Zr5AlSiC3 (R3m)

Zr5AlSiC3 was modelled from Hf5AlSiC3 (R3m; itself made from Ti5Al2C3 by substitution) by replacing Hf by Zr.

The geometry is from PBEsol (VASP, 520 eV cutoff) under symmetry constraints. Values from the machine-learned potential SevenNet-l3i5 and r2SCAN (VASP) follow a separate relaxation.

Computing times, on virtual CPUs of a shared server
Method | k-points | One run
PBEsol (VASP) | 11×11×11 | 3.6 min on 4 CPUs
r2SCAN (VASP) | 11×11×11 | 4.5 min on 16 CPUs
SevenNet-l3i5 | n/a | under 1 s on 1 CPU
One run is the wall time to compute the 10-atom cell from scratch, at fixed geometry with those k-points, plus any analysis of its bands, orbitals and charges, which differs between methods.

The density of states is a broadened average over interpolated bands, and can be 20% or more from the value at the Fermi level itself. The formation energy's elemental references include diamond-cubic C.

The crystal is trigonal (R3m). Its primitive cell in extended XYZ format, in Å:
10
Lattice="-1.6514 -2.8603 0 -3.3028 0 0 1.6514 0.9534 -16.6348" pbc="T T T"
C -3.303 -1.907 -9.802
C 0 0 -7.013
C -3.303 -1.907 -16.499
Al -1.651 -0.953 -3.466
Si -1.651 -0.953 -13.116
Zr -1.651 -0.953 -8.418
Zr -3.303 -1.907 -5.83
Zr -3.303 -1.907 -1.115
Zr 0 0 -15.223
Zr 0 0 -11.01

At 0 K, SevenNet-l3i5 finds no imaginary vibration in a supercell of 40 atoms.

Method | Formation energy (eV/atom) | Volume per atom (Å³) | Bulk modulus (GPa) | Density of states at E_F (states/eV per atom)
PBEsol | −0.829 | 15.71 | n/a | 0.33
SevenNet-l3i5 | −0.783 | 16.21 | 144 | n/a
r2SCAN | n/a | 16.09 | n/a | 0.32

It has no band gap in PBEsol, and the states at the Fermi level are mainly Zr d.